Sc2In2AlN5 (Imm2)

The starting structure is that of ScN (Fm-3m), with 1/5 of the Sc replaced by Al and 2/5 of the Sc replaced by In in one ordered arrangement.

Method
We optimised the atoms and lattice with plane-wave PBE in VASP, keeping the symmetry. For comparison we relaxed it with the machine-learned potential SevenNet-0.

Computing times, on virtual CPUs of a shared server
Method | k-points | One run
PBE (VASP) | 7×7×7 | 4.7 min on 1 CPU
SevenNet-0 | n/a | under 1 s on 1 CPU
One run is the wall time to compute the 10-atom cell from scratch, at fixed geometry with those k-points, plus any analysis of its bands, orbitals and charges, which differs between methods.

Properties
Property | PBE | SevenNet-0
Band gap (eV) | 1.49 | n/a
Formation energy (eV/atom) | −0.778 | −0.830
Volume per atom (Å³) | 11.60 | 11.62
Harmonic-mean electron mass (m_e) | 0.469 | n/a
Harmonic-mean hole mass (m_e) | 0.49 | n/a
Highest TO phonon at Γ (cm⁻¹) | 637 | 578

In PBE the gap is direct; the valence edge is mainly N p; the conduction edge is mainly Sc d and In s.

Stability
At 0 K, PBE finds it unstable, with imaginary vibration at the zone centre (down to 179i cm⁻¹).

Structure
The crystal is orthorhombic (Imm2). Its primitive cell in JSON:
{"lattice_angstrom": [[-3.1923, 0.0, 0.0], [0.0, 4.5564, 0.0], [1.5962, -2.2782, -7.9742]], "species": ["N", "N", "N", "N", "N", "Al", "Sc", "Sc", "In", "In"], "fractional": [[0.9963, 0.4963, 0.9926], [0.5852, 0.0852, 0.1704], [0.2043, 0.7043, 0.4087], [0.8054, 0.3054, 0.6108], [0.4059, 0.9059, 0.8119], [0.9966, 0.9966, 0.9933], [0.8044, 0.8044, 0.6088], [0.4041, 0.4041, 0.8082], [0.597, 0.597, 0.194], [0.2007, 0.2007, 0.4014]]}